Relaxed structures: W3MoS4Se2Te2

One point defect at a time was put into W3MoS4Se2Te2: Se-on-S antisite (site 3 of 4); Mo vacancy. The perfect cell has 48 atoms. Its lattice was held, and the atoms relaxed.

A neutral Se-on-S antisite (site 3 of 4) in W3MoS4Se2Te2 (P3m1), 48-atom cell, relaxed in r2SCAN+D3(BJ):
{"group": "P3m1", "cell": {"a": 6.566, "c": 26.017}, "sites": [["Mo", "1a", 0, 0, 0.7447], ["Mo", "3d", 0, 0.5, 0.7447], ["S", "1b", "1/3", "2/3", 0.1998], ["S", "1b", "1/3", "2/3", 0.6864], ["S", "1b", "1/3", "2/3", 0.8031], ["S", "3d", 0.3327, 0.1664, 0.1985], ["S", "3d", 0.3333, 0.1667, 0.8031], ["S", "3d", 0.3333, 0.1667, 0.6864], ["S", "3d", 0.3334, 0.1667, 0.3158], ["Se", "1a", 0, 0, 0.4387], ["Se", "1a", 0, 0, 0.5671], ["Se", "1b", "1/3", "2/3", 0.3217], ["Se", "3d", 0.0001, 0.5001, 0.567], ["Se", "3d", 0.5003, 0.0006, 0.4388], ["Te", "1a", 0, 0, 0.0734], ["Te", "1a", 0, 0, 0.9271], ["Te", "3d", 0, 0.5, 0.9271], ["Te", "3d", 0.0001, 0.5, 0.0735], ["W", "1a", 0, 0, 0.2573], ["W", "1b", "1/3", "2/3", 0.0003], ["W", "1b", "1/3", "2/3", 0.5028], ["W", "3d", 0.3331, 0.1665, 0.5029], ["W", "3d", 0.3335, 0.1668, 0.0003], ["W", "3d", 0.5017, 0.0035, 0.2573]]}

A neutral Se-on-S antisite (site 3 of 4) in W3MoS4Se2Te2 (P3m1), 48-atom cell, relaxed in rVV10:
{"group": "P3m1", "cell": {"a": 6.671, "c": 26.211}, "sites": [["Mo", "1a", 0, 0, 0.7443], ["Mo", "3d", 0, 0.5, 0.7443], ["S", "1b", "1/3", "2/3", 0.1998], ["S", "1b", "1/3", "2/3", 0.6856], ["S", "1b", "1/3", "2/3", 0.8031], ["S", "3d", 0.3326, 0.1663, 0.1984], ["S", "3d", 0.3333, 0.1667, 0.8031], ["S", "3d", 0.3333, 0.1667, 0.6856], ["S", "3d", 0.3334, 0.1667, 0.3165], ["Se", "1a", 0, 0, 0.4378], ["Se", "1a", 0, 0, 0.5679], ["Se", "1b", "1/3", "2/3", 0.3228], ["Se", "3d", 0.0001, 0.5001, 0.5678], ["Se", "3d", 0.5004, 0.0007, 0.438], ["Te", "1a", 0, 0, 0.0743], ["Te", "1a", 0, 0, 0.9263], ["Te", "3d", 0, 0.5, 0.9262], ["Te", "3d", 0.0001, 0.5, 0.0744], ["W", "1a", 0, 0, 0.2576], ["W", "1b", "1/3", "2/3", 0.0003], ["W", "1b", "1/3", "2/3", 0.5028], ["W", "3d", 0.333, 0.1665, 0.5029], ["W", "3d", 0.3336, 0.1668, 0.0004], ["W", "3d", 0.5018, 0.0037, 0.2576]]}

A neutral Mo vacancy in W3MoS4Se2Te2 (P3m1), 48-atom cell, spin-polarized, relaxed in r2SCAN+D3(BJ):
{"group": "P3m1", "cell": {"a": 6.566, "c": 26.017}, "sites": [["Mo", "3d", 0.5056, 0.0113, 0.745], ["S", "1b", "1/3", "2/3", 0.2], ["S", "1b", "1/3", "2/3", 0.3172], ["S", "1b", "1/3", "2/3", 0.6878], ["S", "1b", "1/3", "2/3", 0.8022], ["S", "3d", 0.3333, 0.1667, 0.2], ["S", "3d", 0.3333, 0.1667, 0.3172], ["S", "3d", 0.345, 0.1725, 0.6872], ["S", "3d", 0.3453, 0.1726, 0.8033], ["Se", "1a", 0, 0, 0.4389], ["Se", "1a", 0, 0, 0.5674], ["Se", "3d", 0.0001, 0.5001, 0.5673], ["Se", "3d", 0.5001, 0.0001, 0.4389], ["Te", "1a", 0, 0, 0.0725], ["Te", "1a", 0, 0, 0.9254], ["Te", "3d", 0.0002, 0.5001, 0.9254], ["Te", "3d", 0.5, 0.0001, 0.0726], ["W", "1a", 0, 0, 0.2585], ["W", "1b", "1/3", "2/3", 0.503], ["W", "1b", "1/3", "2/3", 0.9992], ["W", "3d", 0, 0.5, 0.2585], ["W", "3d", 0.3333, 0.1667, 0.9991], ["W", "3d", 0.3333, 0.1667, 0.5031]]}

A neutral Mo vacancy in W3MoS4Se2Te2 (P3m1), 48-atom cell, spin-polarized, relaxed in rVV10 (doubtful):
{"group": "P3m1", "cell": {"a": 6.671, "c": 26.211}, "sites": [["Mo", "3d", 0.5063, 0.0126, 0.7446], ["S", "1b", "1/3", "2/3", 0.2], ["S", "1b", "1/3", "2/3", 0.318], ["S", "1b", "1/3", "2/3", 0.6872], ["S", "1b", "1/3", "2/3", 0.8019], ["S", "3d", 0.3333, 0.1667, 0.2], ["S", "3d", 0.3333, "1/6", 0.318], ["S", "3d", 0.3438, 0.1719, 0.6866], ["S", "3d", 0.3458, 0.1729, 0.8037], ["Se", "1a", 0, 0, 0.4384], ["Se", "1a", 0, 0, 0.5684], ["Se", "3d", 0.0002, 0.5001, 0.5683], ["Se", "3d", 0.5001, 0.0001, 0.4383], ["Te", "1a", 0, 0, 0.0728], ["Te", "1a", 0, 0, 0.9243], ["Te", "3d", 0.0003, 0.5002, 0.9239], ["Te", "3d", 0.5, 0, 0.0731], ["W", "1a", 0, 0, 0.259], ["W", "1b", "1/3", "2/3", 0.5032], ["W", "1b", "1/3", "2/3", 0.9988], ["W", "3d", 0.3333, 0.1666, 0.5033], ["W", "3d", 0.3341, 0.1671, 0.9986], ["W", "3d", 0.5, 0, 0.259]]}
